Trigonal Be2Cd2HgS5 from first principles

Be2Cd2HgS5 was built from Be2Cd2HgTe5 (R3m; itself made from CdTe by substitution) by replacing Te by S.

How was it computed?
We optimised the atoms and lattice with plane-wave PBEsol in our DFT code, keeping the symmetry. We then ran the hybrid HSE06 (our DFT code) on the result. For comparison we relaxed it with the machine-learned potential PET-OMat-S+D3(BJ).

Computing times, on virtual CPUs of a shared AMD EPYC server
Method | k-points | One run
PBEsol (our DFT code) | 8×8×8 | 74 s on 1 CPU
r2SCAN (our DFT code) | 8×8×8 | 2.2 min on 1 CPU
TASK (VASP) | 8×8×8 | not given
HSE06 (our DFT code) | 5×5×5 | 54 s on 4 CPUs
Hartree-Fock (our DFT code) | 5×5×5 | 1.9 min on 4 CPUs
PET-OMat-S+D3(BJ) | n/a | under 1 s on 1 CPU
One run is the wall time to compute the 10-atom cell from scratch, at fixed geometry with those k-points, plus any analysis of its bands, orbitals and charges, which differs between methods.

Spin-orbit coupling is left out of the properties listed below, though the crystal holds Hg. The formation energy's elemental references include the S8 molecule.

Where are the atoms?
The crystal is trigonal (R3m). Its primitive cell in fractional coordinates:
a, b, c = 3.806, 3.806, 16.346 Å; α, β, γ = 96.69°, 90°, 120°
Be 0.4064 0.8128 0.2192
Be 0.7948 0.5897 0.3845
Cd 0.0095 0.0189 0.0284
Cd 0.1934 0.3868 0.5802
S 0.0606 0.1212 0.1818
S 0.449 0.8979 0.3469
S 0.837 0.6741 0.5111
S 0.2441 0.4881 0.7322
S 0.6528 0.3056 0.9584
Hg 0.6024 0.2048 0.8072

What does the calculation predict?
Band gap (eV): PBEsol gives 0.70, HSE06 gives 1.72
Formation energy (eV/atom): PBEsol gives −0.603, PET-OMat-S+D3(BJ) gives −0.622
Volume per atom (Å³): PBEsol gives 20.32, PET-OMat-S+D3(BJ) gives 20.44
Bulk modulus (GPa): PBEsol gives 67, PET-OMat-S+D3(BJ) gives 65

In PBEsol the gap is direct; the valence edge is mainly S p. Hartree-Fock typically makes a semiconductor's gap 5.9 eV too wide. Hartree-Fock in our DFT code disagrees on the band gap, giving 7.93 eV.

What is known of its stability?
At 0 K, PBEsol finds a vibration that is very soft or unstable, though PBEsol in the program VASP finds no imaginary vibration at the zone centre.